FeCo4Pt6Ni (Pmm2)

The starting structure is that of CoPt (P4/mmm), with 1/6 of the Co replaced by Fe and 1/6 of the Co replaced by Ni in one ordered arrangement.

Method
Our DFT code relaxed the cell in PBEsol, with our DFT code's soft PAW datasets, plane waves to 420 eV, Gaussian smearing of 0.1 eV. That geometry also served for MS-PBEl (VASP). A copy was also relaxed with the machine-learned potential SevenNet-l3i5.

Computing times, on virtual CPUs of a shared AMD EPYC server
Method | k-points | One run
PBEsol (our DFT code) | 11×6×3 | 3 min on 1 CPU
MS-PBEl (VASP) | 11×6×3 | not given
r2SCAN (our DFT code) | 11×6×3 | 1.8 min on 2 CPUs
HSE06 (our DFT code) | 10×6×3 | 3.4 min on 16 CPUs
SevenNet-l3i5 | n/a | under 1 s on 1 CPU
PBEsol+DMFT (w2dynamics) | 14×6×4 | not given
One run is the wall time to compute the 12-atom cell from scratch, at fixed geometry with those k-points, plus any analysis of its bands, orbitals and charges, which differs between methods. DMFT's k-points and times are for primitive cells, which can have fewer atoms, and one run covers its bands and all the iterations of its loop.

MS-PBEl is a meta-GGA “made simple”, meant for molecules on metals. The density of states is a broadened average over interpolated bands, and can be 20% or more from the value at the Fermi level itself. Bulk FeCo4Pt6Ni was computed with parallel spins. At its relaxed geometry under PBEsol, the lower of two antiparallel starts ends within 15 meV per magnetic atom, so the true order is left open.

Structure
The crystal is orthorhombic (Pmm2). Its primitive cell in fractional coordinates:
a, b, c = 2.663, 5.344, 10.976 Å; α, β, γ = 90°, 90°, 90°
Fe 0 0.5 0.9999
Co 0 0 0.0015
Co 0 0 0.3348
Co 0 0 0.6637
Co 0 0.5 0.6663
Ni 0 0.5 0.3338
Pt 0.5 0.2492 0.1674
Pt 0.5 0.25 0.5003
Pt 0.5 0.2486 0.8324
Pt 0.5 0.7508 0.1674
Pt 0.5 0.75 0.5003
Pt 0.5 0.7514 0.8324

Stability
At 0 K, PBEsol finds no imaginary vibration at the zone centre, though SevenNet-l3i5 finds it unstable, with imaginary vibration at the zone centre (down to 26i cm⁻¹).

Properties
Property | Method and value
Formation energy (eV/atom) | PBEsol gives −0.099, SevenNet-l3i5 gives −0.118
Spin moment per atom (μB) | PBEsol gives 1.10, MS-PBEl gives 1.16
Volume per atom (Å³) | PBEsol gives 13.02, SevenNet-l3i5 gives 13.43
Bulk modulus (GPa) | PBEsol gives 248
Density of states within 0.4 eV of E_F (states/eV per atom) | PBEsol gives 1.14, MS-PBEl gives 0.77

It has no band gap in PBEsol, and the states at the Fermi level are mainly Co d and Pt d. Dynamical mean-field theory (PBEsol+DMFT in w2dynamics; U = 7.3 eV and J = 0.88 eV on Co d; U = 6.6 eV and J = 0.82 eV on Fe d; U = 8.5 eV and J = 0.93 eV on Ni d) describes the paramagnet at 600 K. Such results depend on U and J. The paramagnet is a metal whose carriers scatter off the localised d electrons of Fe, so no mass enhancement is given. It has unscreened d moments of up to 2.6 μB.